MgPd3P (P21/m)

The starting structure is a calculated one from the Alexandria database (agm005774462).

Method
Our DFT code relaxed the cell in r2SCAN, with our DFT code's soft PAW datasets, plane waves to 500 eV, Gaussian smearing of 0.1 eV. That geometry also served for the hybrid HSE06 (our DFT code). A copy was also relaxed with PBEsol (our DFT code).

Computing times, on virtual CPUs of a shared AMD EPYC server
Method | k-points | One run
r2SCAN (our DFT code) | 6×9×5 | 96 s on 1 CPU
r2SCAN (VASP) | 6×9×5 | not given
PBEsol (our DFT code) | 6×9×5 | 96 s on 1 CPU
r2SCAN+rVV10 (our DFT code) | 6×9×5 | 58 s on 1 CPU
HSE06 (our DFT code) | 6×9×5 | 70 s on 8 CPUs
HSE12s (our DFT code) | 6×9×5 | 71 s on 8 CPUs
One run is the wall time to compute the 10-atom cell from scratch, at fixed geometry with those k-points, plus any analysis of its bands, orbitals and charges, which differs between methods.

The formation energy's elemental references include orthorhombic P. HSE06 tends to make a metal's bands too wide and its moments too large, so a GGA is often nearer to measurement. The density of states is a broadened average over interpolated bands, and can be 20% or more from the value at the Fermi level itself.

Structure
{"space_group": "P21/m (No. 11)", "abc_angstrom": [5.833, 3.943, 6.913], "angles": [90, 100.4, 90], "sites": [["Mg", "2e", 0.1758, 0.75, 0.1285], ["P", "2e", 0.2643, 0.25, 0.5914], ["Pd", "2e", 0.0426, 0.75, 0.6757], ["Pd", "2e", 0.4729, 0.25, 0.3408], ["Pd", "2e", 0.6647, 0.75, 0.0769]]}

Stability
At 0 K, PBEsol finds no imaginary vibration at the zone centre, though the machine-learned potential PET-MAD-S 1.6 finds it unstable against strain.

Properties
Property | Method and value
Formation energy (eV/atom) | r2SCAN gives −0.587, PBEsol gives −0.606
Volume per atom (Å³) | r2SCAN gives 15.64, PBEsol gives 15.35
Bulk modulus (GPa) | PBEsol gives 128
Density of states at E_F (states/eV per atom) | r2SCAN gives 0.40, HSE06 gives 0.31, PBEsol gives 0.42
Shear modulus (GPa) | PBEsol gives 33
Debye temperature from elasticity (K) | PBEsol gives 274

It has no band gap in r2SCAN. It has none in HSE06 or HSE12s either.